Relaxed structures: BaWO4

In BaWO4, one Ba atom in 4 was replaced by Ce or Er. All runs used one cell of 24 atoms, in which the atoms and the lattice relaxed.

BaWO4 (I41/a), relaxed in PBEsol+U (our DFT code):
{"group": "I4_1/a", "origin": 2, "cell": {"a": 5.606, "c": 12.551}, "sites": [["Ba", "4a", 0, 0.25, 0.125], ["O", "16f", 0.1284, 0.4812, 0.7045], ["W", "4b", 0, 0.25, 0.625]]}

Ce substituting for Ba in BaWO4 (I41/a), 1 in 4, spin-polarized, relaxed in PBEsol (VASP):
24
Lattice="0.0228 -6.0725 3.9094 0.0228 6.0725 3.9094 -7.8331 0 0.0577" pbc="T T T"
O -2.713 -0.463 0.472
W -4.89 1.517 1.013
O -7.067 -0.463 1.555
O -5.367 -2.577 2.481
O -4.531 0.667 2.598
O -1.516 3.581 2.675
Ba -2.923 -1.522 2.941
W -6.752 -1.523 2.972
W -3.005 4.55 2.964
Ba -6.834 4.551 2.995
O -0.408 -2.491 3.204
O -1.284 0.506 3.444
O -4.39 3.495 3.455
O -6.3 -0.532 4.418
O -3.424 -3.52 4.628
O -7.191 2.346 4.568
Ba -0.951 -4.534 4.894
Ce -4.867 1.499 4.923
W -0.951 1.517 4.894
O -6.31 -3.52 5.218
O -2.544 2.346 5.278
O -3.435 -0.532 5.427
O -0.618 0.506 6.344
O -5.203 0.667 7.248

Ce substituting for Ba in BaWO4 (I41/a), 1 in 4, spin-polarized, relaxed in PBEsol+U (our DFT code):
24
Lattice="0.0239 -6.0839 3.9119 0.0239 6.0839 3.9119 -7.8312 0 0.0555" pbc="T T T"
O -2.708 -0.476 0.466
W -4.888 1.514 1.013
O -7.069 -0.476 1.559
O -5.363 -2.577 2.489
O -4.529 0.651 2.576
O -1.532 3.604 2.658
Ba -2.908 -1.524 2.943
W -6.742 -1.522 2.974
Ba -6.845 4.559 2.994
W -3.011 4.562 2.963
O -0.39 -2.48 3.224
O -1.299 0.533 3.444
O -4.39 3.507 3.448
O -6.294 -0.539 4.416
O -3.434 -3.543 4.618
O -7.191 2.349 4.558
Ba -0.949 -4.546 4.897
Ce -4.865 1.507 4.925
W -0.949 1.525 4.897
O -6.295 -3.543 5.231
O -2.538 2.349 5.291
O -3.435 -0.539 5.433
O -0.599 0.533 6.35
O -5.201 0.651 7.273

Ce substituting for Ba in BaWO4 (I41/a), 1 in 4, spin-polarized, relaxed in r2SCAN (our DFT code):
24
Lattice="0.0246 -6.1816 3.9502 0.0246 6.1816 3.9502 -7.8659 0 0.0548" pbc="T T T"
O -2.677 -0.52 0.432
O -7.143 -0.52 1.612
O -5.393 -2.614 2.526
O -4.556 0.637 2.517
O -1.578 3.704 2.599
W -6.754 -1.547 3.013
Ba -2.873 -1.549 2.956
Ba -6.922 4.633 3.038
O -0.352 -2.478 3.34
O -1.378 0.619 3.45
O -4.403 3.567 3.468
O -6.277 -0.579 4.438
O -7.185 2.314 4.547
O -3.479 -3.581 4.654
Ba -0.952 -4.621 4.945
W -0.952 1.548 4.945
W -4.885 -4.61 4.972
Ce -4.885 1.55 4.972
O -6.292 -3.581 5.29
O -2.586 2.314 5.397
O -3.494 -0.579 5.506
O -0.526 0.619 6.439
W -3.017 -1.547 6.931
O -5.215 0.637 7.427
